Computed properties of ZrRh6Al (P4/mmm)

ZrRh6Al was modelled from HfRh6Ga (P4/mmm) by replacing Hf by Zr, then replacing Ga by Al.

How was it computed?
r2SCAN: meta-GGA DFT (VASP), gave the structure
PBEsol: plane-wave DFT (VASP), relaxed for itself
SevenNet-0: machine-learned potential, relaxed for itself

Computing times, on virtual CPUs of a shared Intel Xeon server
Method | k-points | One run
r2SCAN (VASP) | 7×7×10 | not given
r2SCAN (GPAW) | 7×7×10 | 4.6 min on 4 CPUs
PBEsol (VASP) | 7×7×10 | not given
mBEEF (VASP) | 7×7×10 | not given
MS2 (VASP) | 7×7×10 | not given
SevenNet-0 | n/a | under 1 s on 1 CPU
One run is the wall time to compute the 8-atom cell from scratch, at fixed geometry with those k-points, plus any analysis of its bands, orbitals and charges, which differs between methods.

The density of states is a broadened average over interpolated bands, and can be 20% or more from the value at the Fermi level itself. The k-mesh alone can make changes of about 3% in the density of states, so its trend here is hardly resolved.

Where are the atoms?
The crystal is tetragonal (P4/mmm). Its primitive cell in POSCAR format:
ZrRh6Al
1.0
5.4894 0 0
0 5.4894 0
0 0 3.8474
Al Rh Zr
1 6 1
Direct
0.5 0.5 0
0 0.5 0
0.5 0 0
0.2593 0.2593 0.5
0.7407 0.7407 0.5
0.7407 0.2593 0.5
0.2593 0.7407 0.5
0 0 0

What does the calculation predict?
Property | r2SCAN | PBEsol | SevenNet-0
Formation energy (eV/atom) | −0.621 | −0.576 | −0.618
Volume per atom (Å³) | 14.49 | 14.23 | 14.94
Bulk modulus (GPa) | n/a | n/a | 196
Density of states at E_F (states/eV per atom) | 0.73 | 0.80 | n/a
Highest phonon at Γ (cm⁻¹) | n/a | 287 | 206

It has no band gap in r2SCAN, and the states at the Fermi level are mainly Rh d.

What is known of its stability?
At 0 K, PBEsol finds no imaginary vibration at the zone centre.